MgMnH6 (P312)

This crystal was built from CaMnF6 (P312) by replacing Ca by Mg, then replacing F by H.

Method
PBEsol: plane-wave DFT (VASP), gave the structure
HSE06: hybrid DFT (VASP), at the PBEsol geometry
TASK: meta-GGA DFT (GPAW), at the PBEsol geometry
mTASK: meta-GGA DFT (VASP), at the PBEsol geometry

Computing times, on virtual CPUs of a shared Intel Xeon server
Method | k-points | One run
PBEsol (VASP) | 7×7×6 | not given
TASK (GPAW) | 7×7×6 | 1.7 min on 2 CPUs
mTASK (VASP) | 7×7×6 | not given
HSE06 (VASP) | 4×4×4 | not given
RPA@r2SCAN (VASP) | n/a | not given
PBEsol+DMFT (w2dynamics) | 8×10×10 | not given
One run is the wall time to compute the 8-atom cell from scratch, at fixed geometry with those k-points, plus any analysis of its bands, orbitals and charges, which differs between methods. Semilocal runs correct the energies, forces and stresses of HSE06 (VASP) for a coarse k-mesh, and a single run's time leaves them out. The RPA's time for a cell covers about twenty starts of its program, on the primitive cell and several k-meshes, which count as one run. DMFT's k-points and times are for primitive cells, which can have fewer atoms, and one run covers its bands and all the iterations of its loop.

A machine-learned potential finds that this structure, once disturbed, distorts and gains at least 171 meV per atom. The formation energy's elemental references include antiferromagnetic fcc Mn. mTASK is a more strongly nonlocal form of the meta-GGA TASK, made for the gaps of low-dimensional materials. The HSE06 k-mesh is coarse, which can put its gap about 0.1 eV off. Bulk MgMnH6 was computed with parallel spins. At its relaxed geometry under PBEsol, the lower of two antiparallel starts ends about 20 meV per magnetic atom lower, so the moment, gap and stability given are not the ground state's.

Structure
The crystal is trigonal, P312 (No. 149), with a = 4.228 Å, c = 4.158 Å. Its sites are H 6l (0.3897, 0.0043, 0.273); Mg 1a (0, 0, 0); Mn 1d (1/3, 2/3, 1/2). Mg has 6 H at 1.99 Å; Mn has 6 H at 1.63 Å.

Stability
In PBEsol it is unstable against its elements. The RPA's numerical error is about 5 meV per atom in a crystal with a clear gap and 15 in one without (40 in a magnetic metal), or at times three times that, so it doesn't resolve smaller differences. Its formation energies count from magnetic elements whose own energies can be 0.1 to 0.2 eV per atom off. In RPA@r2SCAN (VASP), at the PBEsol geometry and so with some strain energy, this crystal's formation energy from the elements is 0.178 eV/atom.

Properties
Band gap (eV): PBEsol gives 0.05, HSE06 gives 0.84, TASK gives 0.84, mTASK gives 1.31
Formation energy (eV/atom): PBEsol gives 0.169
Spin moment per atom (μB): PBEsol gives 0.37, HSE06 gives 0.38, TASK gives 0.38, mTASK gives 0.38
Volume per atom (Å³): PBEsol gives 8.05
Harmonic-mean electron mass (m_e): HSE06 gives 0.483, TASK gives 0.565, mTASK gives 0.561
Harmonic-mean hole mass (m_e): HSE06 gives 0.78, TASK gives 0.76, mTASK gives 0.81

The PBEsol gap is so narrow that the bands may be crossed or inverted. Dynamical mean-field theory (PBEsol+DMFT in w2dynamics; U = 6.8 eV and J = 0.76 eV on Mn d) describes the paramagnet at 600 K. Such results depend on U and J, and a gap is typically 0.6 eV off. The paramagnet is an insulator, whose states are 4% Mn d just below the gap and 77% just above. It has a gap of about 0.7 eV and unscreened d moments of up to 3.2 μB.